Relaxed structures from a DFT study of interstitial Pd in ZrO2 (Pca21)

They can include metastable forms and reference structures, such as a clean host or a free molecule. Learned potentials proposed many of the starting structures, and made any amorphous part.

A periodic cell (O64PdZr32, charge +2), relaxed in HSE06:
97
Lattice="10.5722 0 0 5.2861 -10.1442 0 5.2861 0 -10.1948" pbc="T T T"
Zr 10.65 -8.968 -10.158
Zr 16.334 -8.894 -10.17
Zr 13.4 -1.224 -10.184
Zr 8.036 -1.335 -10.115
Pd 13.77 -8.755 -9.942
O 14.857 -10.058 -8.973
O 19.975 -9.995 -8.884
O 17.3 -5.255 -8.926
O 12.009 -5.218 -8.924
O 9.374 -4.898 -8.919
O 14.645 -4.931 -8.917
O 12.144 -0.125 -8.901
O 6.712 -0.261 -8.811
O 13.819 -7.38 -8.475
O 11.242 -7.969 -8.361
O 16.628 -7.92 -8.368
O 8.654 -7.283 -8.414
O 6.021 -2.896 -8.404
O 11.31 -2.844 -8.413
O 8.663 -2.253 -8.375
O 13.951 -2.242 -8.388
Zr 18.398 -8.948 -7.575
Zr 10.388 -6.273 -7.636
Zr 15.708 -6.267 -7.648
Zr 7.757 -3.922 -7.628
Zr 13.038 -3.878 -7.618
Zr 5.113 -1.237 -7.626
Zr 10.434 -1.227 -7.6
Zr 12.883 -8.987 -7.42
O 14.36 -10.026 -6.372
O 6.466 -5.282 -6.382
O 11.762 -5.263 -6.37
O 9.116 -4.931 -6.365
O 14.412 -4.926 -6.382
O 11.742 -0.176 -6.367
O 9.099 -10.016 -6.316
O 6.404 -0.179 -6.283
O 9.803 -7.321 -5.865
O 15.06 -7.336 -5.939
O 7.177 -7.96 -5.8
O 12.409 -7.936 -5.753
O 7.185 -2.893 -5.842
O 12.461 -2.885 -5.85
O 4.531 -2.253 -5.839
O 9.831 -2.236 -5.837
Zr 15.974 -8.973 -5.125
Zr 8.083 -6.279 -5.08
Zr 13.371 -6.245 -5.088
Zr 5.429 -3.91 -5.111
Zr 10.705 -3.912 -5.082
Zr 8.065 -1.232 -5.064
Zr 13.356 -1.24 -5.079
Zr 10.651 -8.963 -5.003
O 9.325 -10.004 -3.759
O 14.637 -9.982 -3.821
O 6.698 -5.255 -3.829
O 11.993 -5.265 -3.829
O 9.339 -4.916 -3.821
O 14.631 -4.912 -3.838
O 6.702 -0.199 -3.797
O 11.965 -0.212 -3.837
O 5.982 -7.942 -3.333
O 8.667 -7.317 -3.312
O 13.951 -7.289 -3.327
O 5.996 -2.862 -3.311
O 11.283 -2.88 -3.293
O 3.361 -2.23 -3.292
O 8.647 -2.202 -3.282
O 11.287 -7.971 -3.236
Zr 7.689 -8.98 -2.661
Zr 13.083 -8.989 -2.594
Zr 5.115 -6.262 -2.558
Zr 7.751 -3.875 -2.587
Zr 13.037 -3.911 -2.576
Zr 10.425 -6.274 -2.536
Zr 5.121 -1.237 -2.525
Zr 10.41 -1.193 -2.525
O 14.394 -9.977 -1.257
O 6.506 -5.213 -1.293
O 11.816 -5.241 -1.286
O 3.875 -4.88 -1.287
O 9.16 -4.812 -1.297
O 6.501 -0.189 -1.267
O 1.139 -0.099 -1.252
O 8.961 -9.976 -1.244
O 12.618 -7.916 -0.78
O 7.192 -7.771 -0.844
O 4.608 -7.262 -0.752
O 7.202 -2.869 -0.759
O 12.474 -2.891 -0.775
O 9.98 -7.16 -0.714
O 4.542 -2.205 -0.746
O 9.88 -2.195 -0.717
Zr 13.421 -6.206 -0.001
Zr 8.086 -6.039 -0.046
Zr 5.447 -3.867 -0.005
Zr 10.745 -3.901 -0.005

A periodic cell (O64PdZr32, charge +1, net moment 1 μB), relaxed in HSE06:
97
Lattice="10.5722 0 0 5.2861 -10.1442 0 5.2861 0 -10.1948" pbc="T T T"
Zr 10.68 -8.965 -10.168
Zr 16.246 -8.951 -10.18
Zr 10.716 -3.869 -10.191
Zr 13.404 -1.215 -10.191
Zr 8.078 -1.291 -10.135
Pd 13.692 -8.692 -9.927
O 14.814 -10.113 -8.955
O 19.966 -9.984 -8.905
O 17.281 -5.268 -8.922
O 11.996 -5.226 -8.924
O 9.36 -4.912 -8.919
O 14.632 -4.891 -8.929
O 12.113 -0.148 -8.913
O 6.707 -0.275 -8.814
O 11.25 -7.962 -8.376
O 16.595 -7.947 -8.379
O 8.643 -7.283 -8.399
O 6.004 -2.909 -8.387
O 11.304 -2.863 -8.399
O 8.658 -2.277 -8.385
O 13.942 -2.222 -8.378
O 13.848 -7.261 -8.32
Zr 15.677 -6.276 -7.657
Zr 18.378 -8.957 -7.604
Zr 10.389 -6.267 -7.638
Zr 7.745 -3.927 -7.632
Zr 13.045 -3.882 -7.625
Zr 5.119 -1.223 -7.637
Zr 10.427 -1.238 -7.602
Zr 12.918 -8.976 -7.448
O 9.11 -10.008 -6.351
O 14.371 -10.015 -6.364
O 6.468 -5.282 -6.369
O 11.768 -5.263 -6.37
O 9.12 -4.925 -6.366
O 14.417 -4.91 -6.371
O 11.755 -0.187 -6.37
O 6.425 -0.171 -6.296
O 9.821 -7.307 -5.862
O 15.098 -7.313 -5.881
O 7.196 -7.965 -5.82
O 12.434 -7.94 -5.754
O 7.195 -2.891 -5.836
O 12.468 -2.884 -5.85
O 4.548 -2.241 -5.838
O 9.834 -2.234 -5.82
Zr 15.99 -8.974 -5.125
Zr 8.08 -6.277 -5.088
Zr 13.388 -6.249 -5.084
Zr 5.437 -3.909 -5.098
Zr 10.717 -3.915 -5.081
Zr 8.07 -1.226 -5.064
Zr 13.37 -1.23 -5.098
Zr 10.668 -8.957 -5.028
O 9.33 -10 -3.812
O 14.644 -9.983 -3.82
O 6.716 -5.262 -3.815
O 12.007 -5.262 -3.824
O 9.35 -4.915 -3.82
O 14.657 -4.927 -3.82
O 6.706 -0.191 -3.801
O 11.983 -0.211 -3.829
O 5.986 -7.953 -3.36
O 8.67 -7.32 -3.323
O 13.946 -7.29 -3.302
O 6.003 -2.864 -3.306
O 11.285 -2.884 -3.285
O 3.363 -2.234 -3.307
O 8.651 -2.195 -3.273
O 11.283 -7.969 -3.244
Zr 7.711 -8.979 -2.635
Zr 13.076 -8.983 -2.579
Zr 7.744 -3.866 -2.576
Zr 13.052 -3.909 -2.562
Zr 5.136 -6.288 -2.534
Zr 10.416 -6.276 -2.536
Zr 5.109 -1.206 -2.541
Zr 10.42 -1.193 -2.534
O 9.072 -10.018 -1.309
O 14.421 -9.972 -1.267
O 6.484 -5.179 -1.282
O 11.798 -5.243 -1.281
O 3.855 -4.9 -1.276
O 9.142 -4.832 -1.293
O 6.523 -0.209 -1.271
O 1.18 -0.114 -1.251
O 7.09 -7.714 -0.94
O 12.565 -7.943 -0.764
O 1.916 -2.884 -0.76
O 4.552 -2.224 -0.762
O 4.554 -7.279 -0.74
O 9.946 -7.18 -0.72
O 7.215 -2.872 -0.737
O 9.885 -2.192 -0.722
Zr 13.39 -6.233 -0.001
Zr 8.069 -6.061 -0.034
Zr 10.747 -3.893 -0.001

A periodic cell (O64PdZr32), relaxed in HSE06:
97
Lattice="10.5722 0 0 5.2861 -10.1442 0 5.2861 0 -10.1948" pbc="T T T"
Zr 10.754 -8.942 -10.163
Zr 8.121 -1.167 -10.152
Pd 13.799 -8.244 -9.521
O 12.008 -5.244 -8.983
O 14.629 -4.967 -8.979
O 9.535 -0.004 -8.986
O 19.97 -9.969 -8.917
O 17.307 -5.247 -8.947
O 9.373 -4.893 -8.947
O 12.103 -0.16 -8.926
O 6.712 -0.251 -8.832
O 16.566 -7.953 -8.375
O 8.638 -7.257 -8.386
O 5.993 -2.916 -8.362
O 11.31 -2.884 -8.407
O 8.66 -2.245 -8.378
O 13.956 -2.229 -8.395
O 11.243 -7.958 -8.325
Zr 10.401 -6.245 -7.666
Zr 7.774 -3.902 -7.661
Zr 13.07 -3.91 -7.67
Zr 18.37 -8.955 -7.639
O 13.881 -7.201 -7.636
Zr 15.709 -6.275 -7.603
Zr 5.12 -1.206 -7.647
Zr 10.452 -1.231 -7.624
Zr 12.898 -8.98 -7.352
O 9.119 -9.986 -6.367
O 6.521 -5.255 -6.39
O 11.815 -5.266 -6.41
O 9.161 -4.901 -6.402
O 14.482 -4.823 -6.382
O 11.785 -0.185 -6.372
O 14.414 -9.987 -6.348
O 6.418 -0.195 -6.273
O 12.497 -2.877 -5.879
O 7.246 -7.963 -5.836
O 9.873 -7.267 -5.847
O 7.23 -2.882 -5.821
O 4.571 -2.2 -5.825
O 9.86 -2.217 -5.815
O 12.462 -8.009 -5.57
O 15.286 -7.173 -5.599
Zr 16.05 -8.964 -5.082
Zr 8.104 -6.256 -5.123
Zr 13.443 -6.26 -5.148
Zr 5.452 -3.892 -5.119
Zr 10.761 -3.905 -5.114
Zr 8.102 -1.211 -5.06
Zr 13.381 -1.215 -5.11
Zr 10.661 -8.942 -5.004
O 6.726 -5.253 -3.854
O 12.03 -5.26 -3.86
O 9.362 -4.887 -3.872
O 9.338 -9.992 -3.812
O 14.67 -9.965 -3.811
O 14.654 -4.895 -3.834
O 6.72 -0.194 -3.792
O 12.017 -0.188 -3.811
O 6.015 -7.975 -3.289
O 8.673 -7.281 -3.341
O 6.018 -2.856 -3.314
O 11.302 -2.873 -3.298
O 3.373 -2.216 -3.305
O 8.677 -2.161 -3.264
O 11.257 -7.996 -3.184
O 13.921 -7.251 -3.242
Zr 13.082 -8.97 -2.567
Zr 7.774 -8.947 -2.568
Zr 5.118 -6.292 -2.586
Zr 10.438 -6.25 -2.578
Zr 13.069 -3.894 -2.565
Zr 7.753 -3.833 -2.638
Zr 5.124 -1.181 -2.551
Zr 10.458 -1.172 -2.527
O 6.479 -5.162 -1.359
O 9.192 -4.769 -1.374
O 9.177 -9.965 -1.301
O 14.468 -9.951 -1.271
O 11.814 -5.237 -1.3
O 3.867 -4.894 -1.292
O 6.555 -0.225 -1.277
O 1.253 -0.126 -1.234
O 7.134 -7.774 -0.911
O 9.911 -7.182 -0.797
O 4.578 -2.204 -0.772
O 12.56 -7.962 -0.73
O 4.592 -7.257 -0.718
O 1.953 -2.86 -0.734
O 7.253 -2.89 -0.737
O 9.918 -2.165 -0.715
Zr 8.037 -5.973 -0.2
Zr 10.873 -8.977 -0.031
Zr 13.399 -6.244 -0.018
Zr 10.787 -3.877 -0.007
Zr 5.427 -3.85 -0.027
Zr 8.138 -1.195 -0.012

A periodic cell (O64PdZr32, charge +4), relaxed in DD-RSH-CAM:
97
Lattice="10.5722 0 0 5.2861 -10.1442 0 5.2861 0 -10.1948" pbc="T T T"
Zr 18.73 -6.185 -10.166
Zr 13.314 -6.027 -10.16
Zr 16.035 -3.9 -10.19
Zr 10.754 -3.831 -10.156
Zr 10.712 -8.939 -10.116
Zr 8.034 -1.464 -10.124
Zr 13.523 -1.266 -10.118
Zr 16.638 -8.908 -10.024
Pd 13.94 -8.801 -9.994
O 12.606 -9.896 -9.08
O 15.157 -10.02 -9.043
O 17.84 -10.072 -8.859
O 12.05 -5.152 -8.858
O 17.362 -5.14 -8.872
O 14.71 -4.985 -8.898
O 9.428 -4.902 -8.875
O 15.13 -0.108 -8.916
O 6.239 -2.623 -8.655
O 13.914 -7.423 -8.6
O 8.756 -7.361 -8.534
O 11.409 -2.719 -8.484
O 14.079 -2.372 -8.416
O 8.766 -2.264 -8.429
O 11.342 -7.863 -8.341
O 16.762 -7.779 -8.319
Zr 10.376 -6.284 -7.6
Zr 15.727 -6.236 -7.589
Zr 7.8 -3.869 -7.594
Zr 13.031 -3.85 -7.55
Zr 5.152 -1.386 -7.464
Zr 10.437 -1.247 -7.533
Zr 18.478 -8.756 -7.334
Zr 13.015 -8.737 -7.246
O 14.321 -10.074 -6.37
O 6.404 -0.062 -6.41
O 11.68 -0.081 -6.357
O 9.061 -10.106 -6.278
O 6.412 -5.213 -6.322
O 11.689 -5.225 -6.313
O 9.04 -4.964 -6.309
O 14.365 -4.965 -6.334
O 14.79 -7.499 -6.129
O 9.547 -7.5 -6.031
O 6.983 -2.735 -6.02
O 12.333 -2.802 -5.916
O 9.707 -2.319 -5.922
O 17.558 -7.831 -5.752
O 4.393 -2.355 -5.83
O 12.22 -7.808 -5.701
Zr 15.893 -8.967 -5.089
Zr 8.018 -1.242 -5.078
Zr 10.593 -8.998 -5.012
Zr 8.039 -6.246 -4.984
Zr 13.326 -6.218 -5.016
Zr 5.395 -3.91 -5.015
Zr 10.65 -3.9 -5.038
Zr 13.288 -1.265 -5.023
O 14.592 -10.015 -3.814
O 11.967 -5.275 -3.767
O 6.71 -5.207 -3.764
O 9.373 -4.986 -3.775
O 14.62 -4.944 -3.798
O 6.662 -0.196 -3.848
O 11.923 -0.187 -3.845
O 9.292 -10.024 -3.732
O 13.99 -7.351 -3.403
O 11.311 -2.838 -3.373
O 8.656 -2.285 -3.403
O 11.262 -7.979 -3.269
O 5.988 -7.926 -3.312
O 8.676 -7.362 -3.326
O 6.021 -2.827 -3.319
O 3.373 -2.271 -3.316
Zr 7.662 -9.012 -2.655
Zr 13.067 -9.008 -2.597
Zr 13.024 -3.911 -2.564
Zr 5.106 -6.279 -2.502
Zr 10.428 -6.327 -2.518
Zr 7.771 -3.85 -2.506
Zr 5.12 -1.22 -2.498
Zr 10.386 -1.192 -2.526
O 9.138 -4.961 -1.26
O 3.835 -4.896 -1.264
O 6.5 -0.182 -1.254
O 1.06 -0.09 -1.277
O 8.851 -10.082 -1.241
O 14.362 -9.999 -1.234
O 11.73 -5.284 -1.221
O 6.481 -5.217 -1.221
O 12.644 -7.812 -0.898
O 12.418 -2.904 -0.883
O 9.819 -2.313 -0.862
O 7.294 -7.842 -0.774
O 4.642 -7.262 -0.762
O 7.206 -2.853 -0.768
O 4.505 -2.25 -0.784
O 9.894 -7.52 -0.634

A periodic cell (O64PdZr32, charge +3, net moment 1 μB), relaxed in DD-RSH-CAM:
97
Lattice="10.5722 0 0 5.2861 -10.1442 0 5.2861 0 -10.1948" pbc="T T T"
Zr 18.716 -6.195 -10.172
Zr 13.34 -6.048 -10.193
Zr 10.743 -3.863 -10.177
Zr 13.437 -1.254 -10.162
Zr 10.667 -8.956 -10.139
Zr 16.477 -8.888 -10.095
Zr 8.049 -1.428 -10.12
Pd 13.844 -8.819 -9.98
O 15.02 -10.067 -9.057
O 12.326 -10.112 -8.974
O 20.159 -10.089 -8.857
O 12.04 -5.182 -8.889
O 17.332 -5.187 -8.898
O 14.682 -4.961 -8.906
O 9.404 -4.904 -8.895
O 12.327 -0.032 -8.888
O 13.872 -7.413 -8.54
O 8.698 -7.317 -8.46
O 11.357 -2.78 -8.462
O 6.127 -2.735 -8.541
O 11.281 -7.894 -8.351
O 8.713 -2.27 -8.405
O 14.001 -2.303 -8.414
O 16.694 -7.852 -8.347
Zr 10.376 -6.271 -7.603
Zr 15.716 -6.254 -7.613
Zr 7.771 -3.898 -7.602
Zr 13.031 -3.865 -7.581
Zr 10.435 -1.233 -7.58
Zr 18.443 -8.886 -7.484
Zr 5.106 -1.305 -7.542
Zr 12.921 -8.848 -7.346
O 14.33 -10.037 -6.392
O 6.428 -5.244 -6.353
O 14.382 -4.938 -6.356
O 6.384 -0.116 -6.359
O 11.699 -0.132 -6.372
O 9.063 -10.055 -6.276
O 11.72 -5.237 -6.336
O 9.066 -4.942 -6.332
O 14.962 -7.39 -6.006
O 9.71 -7.383 -5.914
O 7.094 -2.822 -5.92
O 12.398 -2.843 -5.886
O 4.467 -2.3 -5.861
O 9.776 -2.266 -5.884
O 17.684 -7.914 -5.792
O 12.331 -7.879 -5.716
Zr 15.94 -8.963 -5.117
Zr 5.411 -3.908 -5.059
Zr 10.674 -3.898 -5.057
Zr 8.042 -1.232 -5.08
Zr 10.614 -8.975 -4.996
Zr 8.061 -6.275 -5.033
Zr 13.352 -6.23 -5.046
Zr 13.312 -1.254 -5.045
O 14.615 -9.994 -3.823
O 11.98 -5.266 -3.796
O 6.706 -5.227 -3.799
O 9.359 -4.956 -3.796
O 14.628 -4.934 -3.817
O 6.685 -0.193 -3.829
O 11.945 -0.199 -3.85
O 9.309 -10.019 -3.745
O 8.646 -2.249 -3.357
O 5.985 -7.924 -3.342
O 8.664 -7.342 -3.313
O 13.962 -7.317 -3.349
O 11.295 -2.856 -3.337
O 6.005 -2.845 -3.32
O 3.368 -2.267 -3.324
O 11.27 -7.97 -3.248
Zr 7.663 -9.002 -2.659
Zr 13.07 -8.998 -2.598
Zr 7.756 -3.868 -2.552
Zr 13.026 -3.917 -2.568
Zr 5.105 -6.276 -2.528
Zr 10.414 -6.302 -2.53
Zr 5.112 -1.231 -2.512
Zr 10.385 -1.194 -2.532
O 8.851 -10.084 -1.27
O 11.753 -5.271 -1.251
O 6.491 -5.225 -1.252
O 3.843 -4.898 -1.272
O 9.138 -4.898 -1.272
O 6.475 -0.178 -1.264
O 1.048 -0.071 -1.295
O 14.349 -9.995 -1.239
O 12.633 -7.863 -0.833
O 7.237 -7.829 -0.791
O 4.621 -7.267 -0.758
O 7.193 -2.859 -0.783
O 12.436 -2.902 -0.836
O 4.522 -2.251 -0.778
O 9.838 -2.256 -0.797
O 9.902 -7.35 -0.675
Zr 10.735 -3.904 -0.004

A periodic cell (O64PdZr32, charge +2), relaxed in DD-RSH-CAM:
97
Lattice="10.5722 0 0 5.2861 -10.1442 0 5.2861 0 -10.1948" pbc="T T T"
Zr 18.712 -6.208 -10.18
Zr 10.736 -3.864 -10.185
Zr 16.028 -3.898 -10.189
Zr 13.396 -1.23 -10.17
Zr 10.64 -8.964 -10.146
Zr 16.355 -8.874 -10.145
Zr 8.03 -1.36 -10.098
Pd 13.784 -8.795 -9.948
O 14.888 -10.076 -8.992
O 20.004 -10.015 -8.876
O 12.039 -5.196 -8.913
O 17.328 -5.235 -8.918
O 14.672 -4.959 -8.911
O 9.402 -4.919 -8.911
O 12.183 -0.09 -8.899
O 6.739 -0.248 -8.802
O 13.836 -7.412 -8.499
O 11.256 -7.946 -8.38
O 16.648 -7.89 -8.374
O 8.674 -7.305 -8.436
O 6.042 -2.87 -8.436
O 11.331 -2.814 -8.44
O 8.681 -2.28 -8.395
O 13.973 -2.264 -8.412
Zr 18.406 -8.936 -7.555
Zr 10.387 -6.278 -7.616
Zr 15.713 -6.266 -7.624
Zr 7.758 -3.917 -7.613
Zr 13.041 -3.867 -7.603
Zr 5.125 -1.239 -7.619
Zr 10.428 -1.23 -7.591
Zr 12.874 -8.97 -7.411
O 14.329 -10.038 -6.373
O 6.439 -5.254 -6.371
O 11.734 -5.238 -6.36
O 9.086 -4.95 -6.354
O 14.386 -4.938 -6.372
O 11.712 -0.15 -6.369
O 9.074 -10.033 -6.308
O 6.379 -0.149 -6.279
O 15.041 -7.352 -5.953
O 9.778 -7.345 -5.887
O 7.16 -2.863 -5.871
O 12.439 -2.854 -5.875
O 4.515 -2.272 -5.866
O 9.811 -2.253 -5.862
O 7.156 -7.933 -5.818
O 12.385 -7.905 -5.775
Zr 15.969 -8.963 -5.113
Zr 8.078 -6.283 -5.059
Zr 13.366 -6.245 -5.07
Zr 5.421 -3.896 -5.09
Zr 10.697 -3.902 -5.067
Zr 8.058 -1.236 -5.055
Zr 13.354 -1.246 -5.067
Zr 10.644 -8.957 -4.987
O 14.65 -9.992 -3.814
O 6.72 -5.235 -3.817
O 12.015 -5.243 -3.821
O 9.362 -4.934 -3.808
O 14.652 -4.931 -3.825
O 6.723 -0.181 -3.795
O 11.982 -0.195 -3.837
O 9.34 -10.016 -3.748
O 6.003 -7.925 -3.346
O 11.307 -7.948 -3.262
O 8.685 -7.343 -3.333
O 13.969 -7.307 -3.346
O 11.3 -2.858 -3.317
O 6.01 -2.841 -3.327
O 3.378 -2.253 -3.32
O 8.66 -2.227 -3.311
Zr 7.691 -8.982 -2.65
Zr 13.085 -8.985 -2.584
Zr 7.754 -3.871 -2.57
Zr 13.042 -3.907 -2.563
Zr 5.124 -6.267 -2.545
Zr 10.435 -6.279 -2.521
Zr 5.12 -1.24 -2.51
Zr 10.405 -1.199 -2.518
O 6.497 -5.211 -1.272
O 11.796 -5.224 -1.277
O 3.86 -4.899 -1.28
O 9.14 -4.833 -1.281
O 6.47 -0.164 -1.262
O 1.091 -0.078 -1.255
O 8.902 -10.032 -1.248
O 14.364 -9.996 -1.249
O 12.614 -7.896 -0.794
O 7.219 -7.787 -0.834
O 4.605 -7.281 -0.77
O 12.452 -2.872 -0.8
O 7.183 -2.846 -0.785
O 4.523 -2.236 -0.769
O 9.98 -7.186 -0.734
O 9.858 -2.218 -0.745
Zr 8.083 -6.055 -0.027

A periodic cell (O64PdZr32, charge +1, net moment 1 μB), relaxed in DD-RSH-CAM:
97
Lattice="10.5722 0 0 5.2861 -10.1442 0 5.2861 0 -10.1948" pbc="T T T"
Zr 10.667 -8.96 -10.158
Zr 16.265 -8.933 -10.16
Zr 18.682 -6.235 -10.181
Zr 10.718 -3.869 -10.177
Zr 16.026 -3.89 -10.185
Zr 13.398 -1.219 -10.18
Zr 8.077 -1.317 -10.12
Pd 13.692 -8.727 -9.928
O 9.572 -0.001 -8.973
O 20 -10.006 -8.898
O 12.02 -5.203 -8.912
O 17.307 -5.248 -8.915
O 9.386 -4.932 -8.911
O 14.661 -4.917 -8.917
O 12.153 -0.114 -8.909
O 6.736 -0.26 -8.799
O 11.265 -7.938 -8.397
O 16.612 -7.917 -8.39
O 8.662 -7.304 -8.425
O 6.023 -2.885 -8.416
O 11.325 -2.837 -8.425
O 8.681 -2.308 -8.406
O 13.961 -2.244 -8.404
O 13.865 -7.277 -8.335
Zr 18.387 -8.944 -7.587
Zr 10.388 -6.271 -7.623
Zr 15.681 -6.28 -7.633
Zr 7.746 -3.923 -7.617
Zr 13.049 -3.874 -7.612
Zr 5.125 -1.228 -7.624
Zr 10.432 -1.246 -7.589
Zr 12.911 -8.956 -7.424
O 14.347 -10.029 -6.364
O 6.443 -5.255 -6.357
O 11.736 -5.237 -6.361
O 9.091 -4.945 -6.354
O 14.392 -4.924 -6.36
O 11.727 -0.162 -6.368
O 9.083 -10.026 -6.343
O 6.393 -0.142 -6.286
O 9.799 -7.328 -5.885
O 15.078 -7.332 -5.895
O 7.174 -2.86 -5.864
O 12.449 -2.855 -5.876
O 4.53 -2.263 -5.859
O 7.176 -7.94 -5.842
O 12.407 -7.906 -5.768
O 9.814 -2.252 -5.842
Zr 15.988 -8.964 -5.108
Zr 8.073 -6.284 -5.068
Zr 13.383 -6.247 -5.067
Zr 5.432 -3.898 -5.083
Zr 10.713 -3.904 -5.064
Zr 8.065 -1.227 -5.053
Zr 13.366 -1.234 -5.086
Zr 10.658 -8.947 -5.008
O 9.352 -10.021 -3.802
O 14.662 -9.996 -3.816
O 6.74 -5.242 -3.802
O 12.032 -5.239 -3.815
O 9.376 -4.935 -3.811
O 14.676 -4.942 -3.814
O 6.726 -0.172 -3.795
O 12 -0.196 -3.827
O 6.001 -7.928 -3.37
O 11.303 -7.945 -3.265
O 8.688 -7.346 -3.348
O 13.958 -7.308 -3.323
O 11.3 -2.859 -3.307
O 6.022 -2.846 -3.327
O 3.382 -2.262 -3.337
O 8.664 -2.22 -3.299
Zr 7.713 -8.978 -2.625
Zr 13.082 -8.979 -2.567
Zr 7.749 -3.864 -2.555
Zr 5.133 -6.289 -2.526
Zr 10.419 -6.283 -2.517
Zr 13.055 -3.902 -2.549
Zr 5.11 -1.218 -2.526
Zr 10.418 -1.194 -2.524
O 9.023 -10.07 -1.319
O 14.392 -9.99 -1.258
O 6.464 -5.18 -1.27
O 11.777 -5.226 -1.274
O 3.834 -4.917 -1.271
O 9.121 -4.853 -1.279
O 6.493 -0.188 -1.27
O 1.139 -0.091 -1.249
O 7.104 -7.709 -0.945
O 12.563 -7.918 -0.783
O 4.552 -7.296 -0.766
O 12.467 -2.868 -0.785
O 7.198 -2.849 -0.762
O 4.534 -2.259 -0.786
O 9.939 -7.204 -0.741
O 9.865 -2.215 -0.748
Zr 8.063 -6.075 -0.016

A periodic cell (O64PdZr32), relaxed in DD-RSH-CAM:
97
Lattice="10.5722 0 0 5.2861 -10.1442 0 5.2861 0 -10.1948" pbc="T T T"
Zr 10.746 -8.939 -10.155
Zr 16.069 -3.873 -10.184
Zr 8.123 -1.178 -10.14
Pd 13.793 -8.274 -9.529
O 12.03 -5.217 -8.969
O 14.655 -4.988 -8.967
O 9.575 -0.041 -8.998
O 20.001 -9.988 -8.912
O 17.332 -5.227 -8.937
O 9.397 -4.912 -8.937
O 12.133 -0.136 -8.923
O 6.736 -0.235 -8.821
O 11.259 -7.932 -8.352
O 16.575 -7.93 -8.394
O 8.651 -7.278 -8.408
O 6.007 -2.894 -8.385
O 11.327 -2.858 -8.429
O 8.677 -2.272 -8.404
O 13.97 -2.249 -8.417
O 13.892 -7.21 -7.662
Zr 13.074 -3.902 -7.653
Zr 18.373 -8.948 -7.627
Zr 15.707 -6.283 -7.581
Zr 10.398 -6.247 -7.649
Zr 7.773 -3.895 -7.645
Zr 5.125 -1.212 -7.633
Zr 10.454 -1.24 -7.608
Zr 12.888 -8.964 -7.337
O 9.09 -10.004 -6.361
O 6.497 -5.234 -6.376
O 11.788 -5.244 -6.4
O 9.134 -4.918 -6.391
O 14.459 -4.837 -6.364
O 11.758 -0.165 -6.367
O 14.386 -10.003 -6.35
O 6.387 -0.166 -6.267
O 7.226 -7.939 -5.861
O 9.851 -7.289 -5.872
O 12.48 -2.853 -5.901
O 7.211 -2.854 -5.849
O 4.556 -2.22 -5.846
O 9.843 -2.24 -5.837
O 12.439 -7.976 -5.591
O 15.266 -7.193 -5.616
Zr 16.05 -8.957 -5.066
Zr 8.098 -6.259 -5.108
Zr 13.441 -6.258 -5.124
Zr 5.45 -3.886 -5.104
Zr 10.759 -3.897 -5.094
Zr 8.097 -1.214 -5.052
Zr 13.378 -1.218 -5.098
Zr 10.657 -8.931 -4.987
O 9.391 -4.909 -3.863
O 9.362 -10.013 -3.805
O 14.69 -9.979 -3.806
O 6.753 -5.233 -3.84
O 12.056 -5.237 -3.847
O 14.68 -4.912 -3.822
O 6.745 -0.174 -3.786
O 12.038 -0.172 -3.806
O 8.693 -7.309 -3.37
O 6.032 -7.95 -3.31
O 13.937 -7.269 -3.259
O 6.038 -2.836 -3.334
O 11.318 -2.849 -3.318
O 3.39 -2.24 -3.332
O 8.693 -2.186 -3.292
O 11.277 -7.974 -3.205
Zr 13.088 -8.965 -2.554
Zr 7.779 -8.944 -2.56
Zr 5.119 -6.298 -2.567
Zr 10.441 -6.256 -2.56
Zr 7.757 -3.828 -2.615
Zr 13.074 -3.887 -2.549
Zr 5.128 -1.191 -2.541
Zr 10.459 -1.174 -2.517
O 9.166 -4.794 -1.362
O 9.15 -9.992 -1.303
O 14.445 -9.97 -1.265
O 6.463 -5.157 -1.34
O 11.79 -5.218 -1.289
O 3.846 -4.911 -1.28
O 6.534 -0.209 -1.276
O 1.229 -0.11 -1.229
O 7.124 -7.758 -0.933
O 12.551 -7.941 -0.75
O 9.901 -7.211 -0.821
O 7.234 -2.863 -0.763
O 1.937 -2.841 -0.757
O 4.562 -2.232 -0.798
O 4.58 -7.276 -0.739
O 9.902 -2.189 -0.739
Zr 8.029 -5.985 -0.181
Zr 10.883 -8.974 -0.019
Zr 13.399 -6.249 -0.002
Zr 5.427 -3.848 -0.01
Zr 8.135 -1.2 -0.002
